Relaxed structures: GaAlSb2

One point defect at a time was put into GaAlSb2: Ga-on-Al antisite; Ga-on-Sb antisite (next to 3 Al and 1 Ga). The perfect cell has 28 atoms. Its lattice was held, and the atoms relaxed.

A neutral Ga-on-Al antisite in GaAlSb2 (R3m), 28-atom cell, relaxed in PBE (VASP):
{"group": "R3", "cell": {"a": 11.646, "c": 21.552}, "sites": [["Al", "9b", 0.0479, 0.2383, 0.2382], ["Al", "9b", 0.1427, 0.7143, 0.5716], ["Ga", "3a", 0, 0, 0.0714], ["Ga", "3a", 0, 0, 0.5715], ["Ga", "9b", 0.0476, 0.2379, 0.7379], ["Ga", "9b", 0.1429, 0.7142, 0.0715], ["Sb", "3a", 0, 0, 0.4465], ["Sb", "3a", 0, 0, 0.9464], ["Sb", "9b", 0.0475, 0.2377, 0.613], ["Sb", "9b", 0.0475, 0.2381, 0.113], ["Sb", "9b", 0.1429, 0.7143, 0.4464], ["Sb", "9b", 0.1431, 0.7145, 0.9465]]}

A neutral Ga-on-Sb antisite (next to 3 Al and 1 Ga) in GaAlSb2 (R3m), 28-atom cell, spin-polarized, relaxed in PBE (VASP):
{"group": "R3", "cell": {"a": 11.646, "c": 21.552}, "sites": [["Al", "3a", 0, 0, 0.2862], ["Al", "9b", 0.0482, 0.2387, 0.953], ["Al", "9b", 0.1532, 0.7114, 0.2874], ["Ga", "3a", 0, 0, 0.6601], ["Ga", "3a", 0, 0, 0.7756], ["Ga", "9b", 0.0472, 0.2382, 0.4526], ["Ga", "9b", 0.1435, 0.7166, 0.7859], ["Sb", "3a", 0, 0, 0.1608], ["Sb", "9b", 0.0462, 0.2341, 0.8274], ["Sb", "9b", 0.0506, 0.2406, 0.3274], ["Sb", "9b", 0.1414, 0.7156, 0.6607], ["Sb", "9b", 0.1424, 0.7141, 0.1615]]}
